Relaxed structures: BaSrSn2Te4

In BaSrSn2Te4, every Sr atom was replaced by Mg, Ca or Cd. Each began in the structure of BaSrSn2Te4, and the atoms and the lattice relaxed within its symmetry.

BaSrSn2Te4 (P2/m), relaxed in r2SCAN+SOC (our DFT code):
{"group": "P2/m", "cell": {"a": 8.139, "b": 4.695, "c": 8.195, "beta": 109.28}, "sites": [["Ba", "1a", 0, 0, 0], ["Sn", "1f", 0, 0.5, 0.5], ["Sn", "1g", 0.5, 0, 0.5], ["Sr", "1e", 0.5, 0.5, 0], ["Te", "2m", 0.2516, 0, 0.7349], ["Te", "2n", 0.2632, 0.5, 0.269]]}

BaSrSn2Te4 (P2/m), relaxed in mBEEF (VASP):
{"group": "P2/m", "cell": {"a": 8.148, "b": 4.715, "c": 8.184, "beta": 109.45}, "sites": [["Ba", "1a", 0, 0, 0], ["Sn", "1f", 0, 0.5, 0.5], ["Sn", "1g", 0.5, 0, 0.5], ["Sr", "1e", 0.5, 0.5, 0], ["Te", "2m", 0.2505, 0, 0.733], ["Te", "2n", 0.2631, 0.5, 0.2706]]}

BaMgSn2Te4 (P2/m), unstable to distortion according to a learned potential, relaxed in PBEsol (our DFT code):
{"group": "P2/m", "cell": {"a": 7.824, "b": 4.509, "c": 7.883, "beta": 109.11}, "sites": [["Ba", "1a", 0, 0, 0], ["Mg", "1f", 0, 0.5, 0.5], ["Sn", "1e", 0.5, 0.5, 0], ["Sn", "1g", 0.5, 0, 0.5], ["Te", "2m", 0.246, 0, 0.7274], ["Te", "2n", 0.2583, 0.5, 0.2757]]}

BaMgSn2Te4 (P2/m), unstable to distortion according to a learned potential, relaxed in r2SCAN+SOC (our DFT code):
{"group": "P2/m", "cell": {"a": 7.918, "b": 4.581, "c": 7.993, "beta": 109.13}, "sites": [["Ba", "1a", 0, 0, 0], ["Mg", "1f", 0, 0.5, 0.5], ["Sn", "1e", 0.5, 0.5, 0], ["Sn", "1g", 0.5, 0, 0.5], ["Te", "2m", 0.246, 0, 0.7274], ["Te", "2n", 0.2569, 0.5, 0.2776]]}

BaMgSn2Te4 (P2/m), unstable to distortion according to a learned potential, relaxed in mBEEF (VASP):
{"group": "P2/m", "cell": {"a": 7.897, "b": 4.58, "c": 7.958, "beta": 109.21}, "sites": [["Ba", "1a", 0, 0, 0], ["Mg", "1f", 0, 0.5, 0.5], ["Sn", "1e", 0.5, 0.5, 0], ["Sn", "1g", 0.5, 0, 0.5], ["Te", "2m", 0.2461, 0, 0.7267], ["Te", "2n", 0.2574, 0.5, 0.2789]]}

BaCaSn2Te4 (P2/m), relaxed in PBEsol (our DFT code):
{"group": "P2/m", "cell": {"a": 7.921, "b": 4.563, "c": 8.002, "beta": 109.09}, "sites": [["Ba", "1a", 0, 0, 0], ["Ca", "1e", 0.5, 0.5, 0], ["Sn", "1f", 0, 0.5, 0.5], ["Sn", "1g", 0.5, 0, 0.5], ["Te", "2m", 0.2602, 0, 0.7424], ["Te", "2n", 0.2687, 0.5, 0.2647]]}

BaCaSn2Te4 (P2/m), relaxed in r2SCAN+SOC (our DFT code):
{"group": "P2/m", "cell": {"a": 8.057, "b": 4.639, "c": 8.093, "beta": 109.18}, "sites": [["Ba", "1a", 0, 0, 0], ["Ca", "1e", 0.5, 0.5, 0], ["Sn", "1f", 0, 0.5, 0.5], ["Sn", "1g", 0.5, 0, 0.5], ["Te", "2m", 0.2606, 0, 0.7429], ["Te", "2n", 0.269, 0.5, 0.2644]]}

BaCaSn2Te4 (P2/m), relaxed in mBEEF (VASP):
{"group": "P2/m", "cell": {"a": 8.062, "b": 4.658, "c": 8.084, "beta": 109.32}, "sites": [["Ba", "1a", 0, 0, 0], ["Ca", "1e", 0.5, 0.5, 0], ["Sn", "1f", 0, 0.5, 0.5], ["Sn", "1g", 0.5, 0, 0.5], ["Te", "2m", 0.2592, 0, 0.7408], ["Te", "2n", 0.2686, 0.5, 0.2663]]}

BaCdSn2Te4 (P2/m), unstable to distortion according to a learned potential, relaxed in PBEsol (our DFT code):
{"group": "P2/m", "cell": {"a": 7.857, "b": 4.524, "c": 7.864, "beta": 109.42}, "sites": [["Ba", "1a", 0, 0, 0], ["Cd", "1f", 0, 0.5, 0.5], ["Sn", "1e", 0.5, 0.5, 0], ["Sn", "1g", 0.5, 0, 0.5], ["Te", "2m", 0.249, 0, 0.73], ["Te", "2n", 0.2634, 0.5, 0.2714]]}

BaCdSn2Te4 (P2/m), unstable to distortion according to a learned potential, relaxed in r2SCAN+SOC (our DFT code):
{"group": "P2/m", "cell": {"a": 7.97, "b": 4.593, "c": 7.984, "beta": 109.39}, "sites": [["Ba", "1a", 0, 0, 0], ["Cd", "1f", 0, 0.5, 0.5], ["Sn", "1e", 0.5, 0.5, 0], ["Sn", "1g", 0.5, 0, 0.5], ["Te", "2m", 0.2496, 0, 0.7306], ["Te", "2n", 0.2632, 0.5, 0.2718]]}

BaCdSn2Te4 (P2/m), unstable to distortion according to a learned potential, relaxed in mBEEF (VASP):
{"group": "P2/m", "cell": {"a": 7.959, "b": 4.603, "c": 7.965, "beta": 109.45}, "sites": [["Ba", "1a", 0, 0, 0], ["Cd", "1e", 0.5, 0.5, 0], ["Sn", "1f", 0, 0.5, 0.5], ["Sn", "1g", 0.5, 0, 0.5], ["Te", "2m", 0.267, 0, 0.7473], ["Te", "2n", 0.2716, 0.5, 0.2651]]}

BaCdSn2Te4 (P2/m), held on the lattice of BaSrSn2Te4, relaxed in r2SCAN (our DFT code):
{"group": "P2/m", "cell": {"a": 8.137, "b": 4.694, "c": 8.195, "beta": 109.27}, "sites": [["Ba", "1a", 0, 0, 0], ["Cd", "1e", 0.5, 0.5, 0], ["Sn", "1f", 0, 0.5, 0.5], ["Sn", "1g", 0.5, 0, 0.5], ["Te", "2m", 0.2704, 0, 0.7517], ["Te", "2n", 0.2695, 0.5, 0.2652]]}

BaCdSn2Te4 (P2/m), held on the lattice of BaSrSn2Te4, relaxed in PBEsol (our DFT code):
{"group": "P2/m", "cell": {"a": 7.999, "b": 4.615, "c": 8.1, "beta": 109.17}, "sites": [["Ba", "1a", 0, 0, 0], ["Cd", "1e", 0.5, 0.5, 0], ["Sn", "1f", 0, 0.5, 0.5], ["Sn", "1g", 0.5, 0, 0.5], ["Te", "2m", 0.2705, 0, 0.7516], ["Te", "2n", 0.2696, 0.5, 0.2654]]}

BaCdSn2Te4 (P2/m), held on the lattice of BaSrSn2Te4, relaxed in r2SCAN+SOC (our DFT code):
{"group": "P2/m", "cell": {"a": 8.139, "b": 4.695, "c": 8.195, "beta": 109.28}, "sites": [["Ba", "1a", 0, 0, 0], ["Cd", "1e", 0.5, 0.5, 0], ["Sn", "1f", 0, 0.5, 0.5], ["Sn", "1g", 0.5, 0, 0.5], ["Te", "2m", 0.2704, 0, 0.7515], ["Te", "2n", 0.2699, 0.5, 0.2649]]}

BaCdSn2Te4 (P2/m), held on the lattice of BaSrSn2Te4, relaxed in mBEEF (VASP):
{"group": "P2/m", "cell": {"a": 8.148, "b": 4.715, "c": 8.184, "beta": 109.45}, "sites": [["Ba", "1a", 0, 0, 0], ["Cd", "1e", 0.5, 0.5, 0], ["Sn", "1f", 0, 0.5, 0.5], ["Sn", "1g", 0.5, 0, 0.5], ["Te", "2m", 0.2673, 0, 0.7479], ["Te", "2n", 0.2685, 0.5, 0.2674]]}
